Relaxed structures: Hf2AgCu

In Hf2AgCu, one Ag atom in 8 was replaced by Ni or Zn. All runs used one cell of 32 atoms, in which the atoms and the lattice relaxed.

Hf2AgCu (P4mm), relaxed in r2SCAN+rVV10:
{"group": "P4mm", "cell": {"a": 3.328, "c": 6.424}, "sites": [["Ag", "1b", 0.5, 0.5, 0.2609], ["Cu", "1a", 0, 0, 0.4765], ["Hf", "1a", 0, 0, 0.0025], ["Hf", "1b", 0.5, 0.5, 0.7049]]}

Hf2AgCu (P4mm), relaxed in HSE06:
{"group": "P4mm", "cell": {"a": 3.368, "c": 6.478}, "sites": [["Ag", "1b", 0.5, 0.5, 0.2607], ["Cu", "1a", 0, 0, 0.475], ["Hf", "1a", 0, 0, 0.0021], ["Hf", "1b", 0.5, 0.5, 0.707]]}

Hf2AgCu (P4mm), relaxed in HSE03:
{"group": "P4mm", "cell": {"a": 3.366, "c": 6.495}, "sites": [["Ag", "1b", 0.5, 0.5, 0.2608], ["Cu", "1a", 0, 0, 0.4752], ["Hf", "1a", 0, 0, 0.0019], ["Hf", "1b", 0.5, 0.5, 0.7069]]}

Ni substituting for Ag in Hf2AgCu (P4mm), 1 in 8, relaxed in r2SCAN:
{"group": "I4mm", "cell": {"a": 9.429, "c": 12.816}, "sites": [["Ag", "2a", 0, 0, 0.3812], ["Ag", "4b", 0, 0.5, 0.3803], ["Ag", "8c", 0.2492, 0.2492, 0.3812], ["Cu", "8d", 0, 0.2449, 0.9856], ["Cu", "8d", 0, 0.2503, 0.4886], ["Hf", "2a", 0, 0, 0.0957], ["Hf", "2a", 0, 0, 0.6039], ["Hf", "4b", 0, 0.5, 0.1041], ["Hf", "8c", 0.2494, 0.2494, 0.6034], ["Hf", "8d", 0, 0.2434, 0.7554], ["Hf", "8d", 0, 0.2485, 0.2505], ["Ni", "2a", 0, 0, 0.8708]]}

Ni substituting for Ag in Hf2AgCu (P4mm), 1 in 8, relaxed in PBEsol:
{"group": "I4mm", "cell": {"a": 9.351, "c": 12.738}, "sites": [["Ag", "2a", 0, 0, 0.3812], ["Ag", "4b", 0, 0.5, 0.3802], ["Ag", "8c", 0.2491, 0.2491, 0.3812], ["Cu", "8d", 0, 0.2451, 0.9853], ["Cu", "8d", 0, 0.2503, 0.4885], ["Hf", "2a", 0, 0, 0.0959], ["Hf", "2a", 0, 0, 0.6038], ["Hf", "4b", 0, 0.5, 0.1041], ["Hf", "8c", 0.2495, 0.2495, 0.6035], ["Hf", "8d", 0, 0.2437, 0.7554], ["Hf", "8d", 0, 0.2486, 0.2506], ["Ni", "2a", 0, 0, 0.8712]]}

Ni substituting for Ag in Hf2AgCu (P4mm), 1 in 8, relaxed in r2SCAN+rVV10:
{"group": "I4mm", "cell": {"a": 9.389, "c": 12.762}, "sites": [["Ag", "2a", 0, 0, 0.3812], ["Ag", "4b", 0, 0.5, 0.3803], ["Ag", "8c", 0.2491, 0.2491, 0.3812], ["Cu", "8d", 0, 0.2449, 0.9854], ["Cu", "8d", 0, 0.2502, 0.4884], ["Hf", "2a", 0, 0, 0.0957], ["Hf", "2a", 0, 0, 0.6038], ["Hf", "4b", 0, 0.5, 0.104], ["Hf", "8c", 0.2494, 0.2494, 0.6034], ["Hf", "8d", 0, 0.2435, 0.7555], ["Hf", "8d", 0, 0.2485, 0.2507], ["Ni", "2a", 0, 0, 0.8714]]}

Ni substituting for Ag in Hf2AgCu (P4mm), 1 in 8, relaxed in HSE06:
{"group": "I4mm", "cell": {"a": 9.49, "c": 12.891}, "sites": [["Ag", "2a", 0, 0, 0.3811], ["Ag", "4b", 0, 0.5, 0.3803], ["Ag", "8c", 0.2492, 0.2492, 0.3813], ["Cu", "8d", 0, 0.2452, 0.9849], ["Cu", "8d", 0, 0.2504, 0.4877], ["Hf", "2a", 0, 0, 0.0969], ["Hf", "2a", 0, 0, 0.6045], ["Hf", "4b", 0, 0.5, 0.1053], ["Hf", "8c", 0.2493, 0.2493, 0.6044], ["Hf", "8d", 0, 0.2431, 0.7552], ["Hf", "8d", 0, 0.2485, 0.2505], ["Ni", "2a", 0, 0, 0.8694]]}

Ni substituting for Ag in Hf2AgCu (P4mm), 1 in 8, relaxed in HSE03:
{"group": "I4mm", "cell": {"a": 9.489, "c": 12.913}, "sites": [["Ag", "2a", 0, 0, 0.3812], ["Ag", "4b", 0, 0.5, 0.3804], ["Ag", "8c", 0.2492, 0.2492, 0.3813], ["Cu", "8d", 0, 0.2451, 0.985], ["Cu", "8d", 0, 0.2504, 0.4878], ["Hf", "2a", 0, 0, 0.0969], ["Hf", "2a", 0, 0, 0.6045], ["Hf", "4b", 0, 0.5, 0.1053], ["Hf", "8c", 0.2493, 0.2493, 0.6044], ["Hf", "8d", 0, 0.2431, 0.7552], ["Hf", "8d", 0, 0.2485, 0.2505], ["Ni", "2a", 0, 0, 0.8691]]}

Zn substituting for Ag in Hf2AgCu (P4mm), 1 in 8, relaxed in r2SCAN:
{"group": "I4mm", "cell": {"a": 9.418, "c": 12.951}, "sites": [["Ag", "2a", 0, 0, 0.3802], ["Ag", "4b", 0, 0.5, 0.3814], ["Ag", "8c", 0.2498, 0.2498, 0.3805], ["Cu", "8d", 0, 0.2427, 0.9862], ["Cu", "8d", 0, 0.2489, 0.4882], ["Hf", "2a", 0, 0, 0.1044], ["Hf", "2a", 0, 0, 0.6026], ["Hf", "4b", 0, 0.5, 0.1017], ["Hf", "8c", 0.2499, 0.2499, 0.6024], ["Hf", "8d", 0, 0.2493, 0.7517], ["Hf", "8d", 0, 0.2505, 0.2515], ["Zn", "2a", 0, 0, 0.8838]]}

Zn substituting for Ag in Hf2AgCu (P4mm), 1 in 8, relaxed in PBEsol:
{"group": "I4mm", "cell": {"a": 9.337, "c": 12.867}, "sites": [["Ag", "2a", 0, 0, 0.38], ["Ag", "4b", 0, 0.5, 0.3813], ["Ag", "8c", 0.2498, 0.2498, 0.3805], ["Cu", "8d", 0, 0.2434, 0.9862], ["Cu", "8d", 0, 0.2491, 0.488], ["Hf", "2a", 0, 0, 0.1047], ["Hf", "2a", 0, 0, 0.6023], ["Hf", "4b", 0, 0.5, 0.1019], ["Hf", "8c", 0.25, 0.25, 0.6026], ["Hf", "8d", 0, 0.2489, 0.7515], ["Hf", "8d", 0, 0.2506, 0.2515], ["Zn", "2a", 0, 0, 0.884]]}

Zn substituting for Ag in Hf2AgCu (P4mm), 1 in 8, relaxed in r2SCAN+rVV10:
{"group": "I4mm", "cell": {"a": 9.379, "c": 12.893}, "sites": [["Ag", "2a", 0, 0, 0.3802], ["Ag", "4b", 0, 0.5, 0.3815], ["Ag", "8c", 0.2497, 0.2497, 0.3806], ["Cu", "8d", 0, 0.2428, 0.986], ["Cu", "8d", 0, 0.2489, 0.488], ["Hf", "2a", 0, 0, 0.1044], ["Hf", "2a", 0, 0, 0.6026], ["Hf", "4b", 0, 0.5, 0.1017], ["Hf", "8c", 0.2499, 0.2499, 0.6024], ["Hf", "8d", 0, 0.2492, 0.7519], ["Hf", "8d", 0, 0.2505, 0.2517], ["Zn", "2a", 0, 0, 0.8838]]}

Zn substituting for Ag in Hf2AgCu (P4mm), 1 in 8, relaxed in HSE06:
{"group": "I4mm", "cell": {"a": 9.496, "c": 12.998}, "sites": [["Ag", "2a", 0, 0, 0.3803], ["Ag", "4b", 0, 0.5, 0.3814], ["Ag", "8c", 0.2498, 0.2498, 0.3803], ["Cu", "8d", 0, 0.2438, 0.9855], ["Cu", "8d", 0, 0.249, 0.4873], ["Hf", "2a", 0, 0, 0.1055], ["Hf", "2a", 0, 0, 0.604], ["Hf", "4b", 0, 0.5, 0.1027], ["Hf", "8c", 0.25, 0.25, 0.6034], ["Hf", "8d", 0, 0.2502, 0.7515], ["Hf", "8d", 0, 0.2504, 0.2515], ["Zn", "2a", 0, 0, 0.8834]]}

Zn substituting for Ag in Hf2AgCu (P4mm), 1 in 8, relaxed in HSE03:
{"group": "I4mm", "cell": {"a": 9.49, "c": 13.031}, "sites": [["Ag", "2a", 0, 0, 0.3803], ["Ag", "4b", 0, 0.5, 0.3814], ["Ag", "8c", 0.2499, 0.2499, 0.3804], ["Cu", "8d", 0, 0.2437, 0.9856], ["Cu", "8d", 0, 0.249, 0.4874], ["Hf", "2a", 0, 0, 0.1055], ["Hf", "2a", 0, 0, 0.6038], ["Hf", "4b", 0, 0.5, 0.1027], ["Hf", "8c", 0.25, 0.25, 0.1034], ["Hf", "8d", 0, 0.25, 0.7513], ["Hf", "8d", 0, 0.2505, 0.2514], ["Zn", "2a", 0, 0, 0.8836]]}
